Relaxed structures: CsRbZn2SbP

In CsRbZn2SbP, every Zn atom was replaced by Mg, Cu, Cd or Hg. Each began in the structure of CsRbZn2SbP, and the atoms and the lattice relaxed within its symmetry.

CsRbZn2SbP (P-3m1), relaxed in PBEsol (VASP):
{"group": "P-3m1", "cell": {"a": 4.334, "c": 22.536}, "sites": [["Cs", "1a", 0, 0, 0], ["Cs", "1b", 0, 0, 0.5], ["P", "2d", "1/3", "2/3", 0.8757], ["Rb", "2c", 0, 0, 0.2391], ["Sb", "2d", "1/3", "2/3", 0.3663], ["Zn", "2d", "1/3", "2/3", 0.1245], ["Zn", "2d", "1/3", "2/3", 0.635]]}

CsRbZn2SbP (P-3m1), relaxed in SOGGA (VASP):
{"group": "P-3m1", "cell": {"a": 4.316, "c": 22.417}, "sites": [["Cs", "1a", 0, 0, 0], ["Cs", "1b", 0, 0, 0.5], ["P", "2d", "1/3", "2/3", 0.8758], ["Rb", "2c", 0, 0, 0.2392], ["Sb", "2d", "1/3", "2/3", 0.3663], ["Zn", "2d", "1/3", "2/3", 0.1244], ["Zn", "2d", "1/3", "2/3", 0.6348]]}

CsRbZn2SbP (P-3m1), relaxed in r2SCAN (VASP):
{"group": "P-3m1", "cell": {"a": 4.358, "c": 22.964}, "sites": [["Cs", "1a", 0, 0, 0], ["Cs", "1b", 0, 0, 0.5], ["P", "2d", "1/3", "2/3", 0.8752], ["Rb", "2c", 0, 0, 0.2394], ["Sb", "2d", "1/3", "2/3", 0.3656], ["Zn", "2d", "1/3", "2/3", 0.125], ["Zn", "2d", "1/3", "2/3", 0.6359]]}

CsRbZn2SbP (P-3m1), relaxed in HSEsol (VASP):
{"group": "P-3m1", "cell": {"a": 4.327, "c": 22.569}, "sites": [["Cs", "1a", 0, 0, 0], ["Cs", "1b", 0, 0, 0.5], ["P", "2d", "1/3", "2/3", 0.8756], ["Rb", "2c", 0, 0, 0.2411], ["Sb", "2d", "1/3", "2/3", 0.3661], ["Zn", "2d", "1/3", "2/3", 0.1248], ["Zn", "2d", "1/3", "2/3", 0.6343]]}

CsRbZn2SbP (P-3m1), relaxed in AM05 (SIESTA):
{"group": "P-3m1", "cell": {"a": 4.388, "c": 22.542}, "sites": [["Cs", "1a", 0, 0, 0], ["Cs", "1b", 0, 0, 0.5], ["P", "2d", "1/3", "2/3", 0.876], ["Rb", "2c", 0, 0, 0.2398], ["Sb", "2d", "1/3", "2/3", 0.3669], ["Zn", "2d", "1/3", "2/3", 0.1244], ["Zn", "2d", "1/3", "2/3", 0.6351]]}

CsRbMg2SbP (P-3m1), relaxed in SOGGA (VASP):
{"group": "P-3m1", "cell": {"a": 4.615, "c": 22.197}, "sites": [["Cs", "1a", 0, 0, 0], ["Cs", "1b", 0, 0, 0.5], ["Mg", "2d", "1/3", "2/3", 0.125], ["Mg", "2d", "1/3", "2/3", 0.6356], ["P", "2d", "1/3", "2/3", 0.8757], ["Rb", "2c", 0, 0, 0.24], ["Sb", "2d", "1/3", "2/3", 0.3658]]}

CsRbMg2SbP (P-3m1), relaxed in r2SCAN (VASP):
{"group": "P-3m1", "cell": {"a": 4.629, "c": 22.937}, "sites": [["Cs", "1a", 0, 0, 0], ["Cs", "1b", 0, 0, 0.5], ["Mg", "2d", "1/3", "2/3", 0.1256], ["Mg", "2d", "1/3", "2/3", 0.6354], ["P", "2d", "1/3", "2/3", 0.8748], ["Rb", "2c", 0, 0, 0.2405], ["Sb", "2d", "1/3", "2/3", 0.3654]]}

CsRbCu2SbP (P-3m1), relaxed in SOGGA (VASP):
{"group": "P-3m1", "cell": {"a": 4.127, "c": 22.719}, "sites": [["Cs", "1a", 0, 0, 0], ["Cs", "1b", 0, 0, 0.5], ["Cu", "2d", "1/3", "2/3", 0.1232], ["Cu", "2d", "1/3", "2/3", 0.6354], ["P", "2d", "1/3", "2/3", 0.8766], ["Rb", "2c", 0, 0, 0.2369], ["Sb", "2d", "1/3", "2/3", 0.3669]]}

CsRbCu2SbP (P-3m1), relaxed in r2SCAN (VASP):
{"group": "P-3m1", "cell": {"a": 4.174, "c": 23.245}, "sites": [["Cs", "1a", 0, 0, 0], ["Cs", "1b", 0, 0, 0.5], ["Cu", "2d", "1/3", "2/3", 0.1238], ["Cu", "2d", "1/3", "2/3", 0.6365], ["P", "2d", "1/3", "2/3", 0.876], ["Rb", "2c", 0, 0, 0.2366], ["Sb", "2d", "1/3", "2/3", 0.3659]]}

CsRbCd2SbP (P-3m1), relaxed in SOGGA (VASP):
{"group": "P-3m1", "cell": {"a": 4.617, "c": 22.081}, "sites": [["Cd", "2d", "1/3", "2/3", 0.1245], ["Cd", "2d", "1/3", "2/3", 0.6377], ["Cs", "1a", 0, 0, 0], ["Cs", "1b", 0, 0, 0.5], ["P", "2d", "1/3", "2/3", 0.8757], ["Rb", "2c", 0, 0, 0.2384], ["Sb", "2d", "1/3", "2/3", 0.3673]]}

CsRbCd2SbP (P-3m1), relaxed in r2SCAN (VASP):
{"group": "P-3m1", "cell": {"a": 4.677, "c": 22.566}, "sites": [["Cd", "2d", "1/3", "2/3", 0.1253], ["Cd", "2d", "1/3", "2/3", 0.6372], ["Cs", "1a", 0, 0, 0], ["Cs", "1b", 0, 0, 0.5], ["P", "2d", "1/3", "2/3", 0.8751], ["Rb", "2c", 0, 0, 0.2388], ["Sb", "2d", "1/3", "2/3", 0.3658]]}

CsRbHg2SbP (P-3m1), relaxed in SOGGA (VASP):
{"group": "P-3m1", "cell": {"a": 4.622, "c": 21.927}, "sites": [["Cs", "1a", 0, 0, 0], ["Cs", "1b", 0, 0, 0.5], ["Hg", "2d", "1/3", "2/3", 0.1242], ["Hg", "2d", "1/3", "2/3", 0.6414], ["P", "2d", "1/3", "2/3", 0.8761], ["Rb", "2c", 0, 0, 0.2374], ["Sb", "2d", "1/3", "2/3", 0.3687]]}

CsRbHg2SbP (P-3m1), relaxed in r2SCAN (VASP):
{"group": "P-3m1", "cell": {"a": 4.691, "c": 22.325}, "sites": [["Cs", "1a", 0, 0, 0], ["Cs", "1b", 0, 0, 0.5], ["Hg", "2d", "1/3", "2/3", 0.1248], ["Hg", "2d", "1/3", "2/3", 0.6407], ["P", "2d", "1/3", "2/3", 0.8754], ["Rb", "2c", 0, 0, 0.2373], ["Sb", "2d", "1/3", "2/3", 0.3669]]}

CsRbHg2SbP (P-3m1), relaxed in AM05 (SIESTA):
{"group": "P-3m1", "cell": {"a": 4.651, "c": 22.019}, "sites": [["Cs", "1a", 0, 0, 0], ["Cs", "1b", 0, 0, 0.5], ["Hg", "2d", "1/3", "2/3", 0.1247], ["Hg", "2d", "1/3", "2/3", 0.6469], ["P", "2d", "1/3", "2/3", 0.8761], ["Rb", "2c", 0, 0, 0.2378], ["Sb", "2d", "1/3", "2/3", 0.3708]]}

CsRbCd2SbP (P-3m1), held on the lattice of CsRbZn2SbP, relaxed in PBEsol (VASP):
{"group": "P-3m1", "cell": {"a": 4.334, "c": 22.537}, "sites": [["Cd", "2d", "1/3", "2/3", 0.123], ["Cd", "2d", "1/3", "2/3", 0.6527], ["Cs", "1a", 0, 0, 0], ["Cs", "1b", 0, 0, 0.5], ["P", "2d", "1/3", "2/3", 0.8757], ["Rb", "2c", 0, 0, 0.2366], ["Sb", "2d", "1/3", "2/3", 0.376]]}

CsRbCd2SbP (P-3m1), held on the lattice of CsRbZn2SbP, relaxed in SOGGA (VASP):
{"group": "P-3m1", "cell": {"a": 4.317, "c": 22.419}, "sites": [["Cd", "2d", "1/3", "2/3", 0.1228], ["Cd", "2d", "1/3", "2/3", 0.653], ["Cs", "1a", 0, 0, 0], ["Cs", "1b", 0, 0, 0.5], ["P", "2d", "1/3", "2/3", 0.8759], ["Rb", "2c", 0, 0, 0.2364], ["Sb", "2d", "1/3", "2/3", 0.3763]]}

CsRbCd2SbP (P-3m1), held on the lattice of CsRbZn2SbP, relaxed in r2SCAN (VASP):
{"group": "P-3m1", "cell": {"a": 4.358, "c": 22.96}, "sites": [["Cd", "2d", "1/3", "2/3", 0.1237], ["Cd", "2d", "1/3", "2/3", 0.6522], ["Cs", "1a", 0, 0, 0], ["Cs", "1b", 0, 0, 0.5], ["P", "2d", "1/3", "2/3", 0.8752], ["Rb", "2c", 0, 0, 0.2371], ["Sb", "2d", "1/3", "2/3", 0.3745]]}
